ZrAuPb (Pnma)

This crystal was modelled from ZrCuSn (Pnma) by replacing Cu by Au, then replacing Sn by Pb.

How was it computed?
VASP relaxed the cell in r2SCAN, with PBE PAW potentials (Zr_sv, Au, Pb_d), a 450 eV cutoff, Gaussian smearing of 0.1 eV. A copy was also relaxed with PBEsol (GPAW).

Computing times, on virtual CPUs of a shared Intel Xeon server
Method | k-points | One run
r2SCAN (VASP) | 5×7×4 | not given
r2SCAN (GPAW) | 5×7×4 | 25 min on 8 CPUs
PBEsol (GPAW) | 5×7×4 | 2.9 min on 8 CPUs
MS-B86bl (VASP) | 5×7×4 | not given
One run is the wall time to compute the 12-atom cell from scratch, at fixed geometry with those k-points, plus any analysis of its bands, orbitals and charges, which differs between methods.

The density of states is a broadened average over interpolated bands, and can be 20% or more from the value at the Fermi level itself.

Where are the atoms?
{"space_group": "Pnma (No. 62)", "abc_angstrom": [6.622, 4.75, 8.365], "angles": [90, 90, 90], "sites": [["Au", "4c", 0.3278, 0.25, 0.087], ["Zr", "4c", 0.0106, 0.75, 0.247], ["Pb", "4c", 0.2787, 0.25, 0.4215]]}

What does the calculation predict?
Property | Method and value
Formation energy (eV/atom) | r2SCAN gives −0.245, PBEsol gives −0.255
Volume per atom (Å³) | r2SCAN gives 21.93, PBEsol gives 21.14
Density of states within 0.4 eV of E_F (states/eV per atom) | r2SCAN gives 0.43, PBEsol gives 0.52

It has no band gap in r2SCAN, and the states at the Fermi level are mainly Zr d. The machine-learned potential PET-MAD-S 1.6 has no result, as it relaxes the crystal to another structure.